Relaxed structures: CuGaO2

Biaxial strain was applied to CuGaO2 in the (0001) plane. Positive strain is tensile. The atoms and the rest of the lattice relaxed, so that the only stress is the imposed one.

CuGaO2 (P63/mmc), -1.5% biaxial strain in the (0001) plane, relaxed in PBE (VASP):
{"group": "P6_3/mmc", "cell": {"a": 2.976, "c": 11.639}, "sites": [["Cu", "2c", "1/3", "2/3", 0.25], ["Ga", "2a", 0, 0, 0], ["O", "4f", "1/3", "2/3", 0.0889]]}

CuGaO2 (P63/mmc), +1.5% biaxial strain in the (0001) plane, relaxed in PBE (VASP):
{"group": "P6_3/mmc", "cell": {"a": 3.067, "c": 11.497}, "sites": [["Cu", "2c", "1/3", "2/3", 0.25], ["Ga", "2a", 0, 0, 0], ["O", "4f", "1/3", "2/3", 0.0873]]}

CuGaO2 (P63/mmc), +3% biaxial strain in the (0001) plane, relaxed in PBE (VASP):
{"group": "P6_3/mmc", "cell": {"a": 3.112, "c": 11.426}, "sites": [["Cu", "2c", "1/3", "2/3", 0.25], ["Ga", "2a", 0, 0, 0], ["O", "4f", "1/3", "2/3", 0.0865]]}

CuGaO2 (P63/mmc), +3% biaxial strain in the (0001) plane, other dimensions held, relaxed in PBE (VASP):
{"group": "P6_3/mmc", "cell": {"a": 3.112, "c": 11.568}, "sites": [["Cu", "2c", "1/3", "2/3", 0.25], ["Ga", "2a", 0, 0, 0], ["O", "4f", "1/3", "2/3", 0.0869]]}
